Er4Au3Li (P4/mmm)

Er4Au3Li was derived from Y4Au3Zn (P4/mmm) by replacing Zn by Li, then replacing Y by Er. The last PBEsol run on this cell left a force of 0.07 eV/Å, so it isn't at rest in the electronic state that this run found.

The geometry is from PBEsol (our DFT code, 420 eV cutoff) under symmetry constraints. Values from the machine-learned potential PET-OMat-S follow a separate relaxation.

Computing times, on virtual CPUs of a shared AMD EPYC server
Method | k-points | One run
PBEsol (our DFT code) | 10×10×3 | 2 min on 4 CPUs
PET-OMat-S | n/a | under 1 s on 1 CPU
One run is the wall time to compute the 8-atom cell from scratch, at fixed geometry with those k-points, plus any analysis of its bands, orbitals and charges, which differs between methods.

PBEsol: Without U the 4f levels lie too near the Fermi level. Bulk Er4Au3Li was computed with parallel spins. At its relaxed geometry under PBEsol, the lower of two antiparallel starts ends about 30 meV per magnetic atom lower, so the moment, gap and stability given are not the ground state's.

The crystal is tetragonal (P4/mmm). Its primitive cell in JSON:
{"lattice_angstrom": [[-3.579, 0.0, 0.0], [0.0, -3.579, 0.0], [0.0, 0.0, 14.4708]], "species": ["Li", "Er", "Er", "Er", "Er", "Au", "Au", "Au"], "fractional": [[0.5, 0.5, 0.5], [0.0, 0.0, 0.1215], [0.0, 0.0, 0.8785], [0.0, 0.0, 0.3598], [0.0, 0.0, 0.6402], [0.5, 0.5, 0.0], [0.5, 0.5, 0.2497], [0.5, 0.5, 0.7503]]}

At 0 K, PET-OMat-S finds no imaginary vibration in a supercell of 32 atoms.

Property | Method and value
Formation energy (eV/atom) | PBEsol gives −0.671, PET-OMat-S gives −0.654
Spin moment per atom (μB) | PBEsol gives 1.26
Volume per atom (Å³) | PBEsol gives 23.17, PET-OMat-S gives 23.10
Bulk modulus (GPa) | PET-OMat-S gives 60

It has no band gap in PBEsol, and the states at the Fermi level are mainly Er f. PBEsol+SOC in the program VASP has no result, as it failed a test of convergence. r2SCAN in our DFT code has no result, as it didn't converge within the allowed steps.